Relaxed structures: Ba2CuWO6

Shear strain was applied to Ba2CuWO6 between [110] and [001]. The strain is the decrease of the right angle between them, in hundredths of a radian. Only the atoms relaxed in the strained cells.

Ba2CuWO6 (Fm-3m), +1.2% shear strain between [110] and [001], spin-polarized, relaxed in PBEsol (VASP):
{"group": "C2/m", "cell": {"a": 9.845, "b": 5.717, "c": 5.717, "beta": 124.81}, "sites": [["Ba", "4i", 0.25, 0, 0.7511], ["Cu", "2a", 0, 0, 0], ["O", "4i", 0.2391, 0.5, 0.7379], ["O", "8j", 0.0006, 0.2609, 0.2615], ["W", "2d", 0, 0.5, 0.5]]}

Ba2CuWO6 (Fm-3m), +2.4% shear strain between [110] and [001], spin-polarized, relaxed in PBEsol (VASP):
{"group": "C2/m", "cell": {"a": 9.789, "b": 5.717, "c": 5.717, "beta": 124.35}, "sites": [["Ba", "4i", 0.25, 0, 0.7521], ["Cu", "2a", 0, 0, 0], ["O", "4i", 0.2391, 0.5, 0.7366], ["O", "8j", 0.0012, 0.2609, 0.2621], ["W", "2d", 0, 0.5, 0.5]]}

Ba2CuWO6 (Fm-3m), +3.6% shear strain between [110] and [001], spin-polarized, relaxed in PBEsol (VASP):
{"group": "C2/m", "cell": {"a": 9.734, "b": 5.717, "c": 5.718, "beta": 123.88}, "sites": [["Ba", "4i", 0.2499, 0, 0.7532], ["Cu", "2a", 0, 0, 0], ["O", "4i", 0.2391, 0.5, 0.7354], ["O", "8j", 0.0018, 0.2609, 0.2627], ["W", "2d", 0, 0.5, 0.5]]}
